Trigonal MgZn4Se4Te from first principles

MgZn4Se4Te was derived from CdZn4Se4Te (R3m; itself made from CdZn4Se5 by substitution) by replacing Cd by Mg.

The geometry is from r2SCAN (VASP, 450 eV cutoff) under symmetry constraints. Single-point runs followed with the hybrid HSE06 (VASP). Values from PBEsol (VASP) follow a separate relaxation.

Computing times, on virtual CPUs of a shared Intel Xeon server
Method | k-points | One run
r2SCAN (VASP) | 7×7×7 | 6.1 min on 6 CPUs
PBEsol (VASP) | 7×7×7 | 5.7 min on 1 CPU
rMS-RPBEl (VASP) | 7×7×7 | 12 min on 2 CPUs
HSE06 (VASP) | 4×4×4 | 15 min on 16 CPUs
One run is the wall time to compute the 10-atom cell from scratch, at fixed geometry with those k-points, plus any analysis of its bands, orbitals and charges, which differs between methods.

Spin-orbit coupling is left out of the properties listed below, though the crystal holds Te.

Property | r2SCAN | HSE06 | PBEsol
Band gap (eV) | 0.90 | 1.36 | 0.26
Formation energy (eV/atom) | −0.847 | n/a | −0.658
Volume per atom (Å³) | 24.60 | n/a | 24.24
Harmonic-mean electron mass (m_e) | 0.130 | n/a | n/a
Harmonic-mean hole mass (m_e) | 0.45 | n/a | n/a

In r2SCAN the gap is direct; the valence edge is mainly Te p; the conduction edge is mainly Zn s and Se s.

At 0 K, the machine-learned potential MACE-MPA-0+D3(BJ) finds no imaginary vibration in a supercell of 40 atoms.

The crystal is trigonal (R3m). Its primitive cell in JSON:
{"lattice_angstrom": [[-2.0489, 3.5488, 0.0], [2.0489, 3.5488, 0.0], [0.0, -2.3659, -16.9142]], "species": ["Zn", "Zn", "Zn", "Zn", "Se", "Se", "Se", "Se", "Mg", "Te"], "fractional": [[0.5961, 0.5961, 0.7882], [0.1993, 0.1993, 0.5978], [0.8023, 0.8023, 0.4069], [0.4054, 0.4054, 0.2162], [0.945, 0.945, 0.835], [0.5478, 0.5478, 0.6435], [0.1509, 0.1509, 0.4528], [0.754, 0.754, 0.262], [0.9956, 0.9956, 0.9868], [0.3536, 0.3536, 0.0608]]}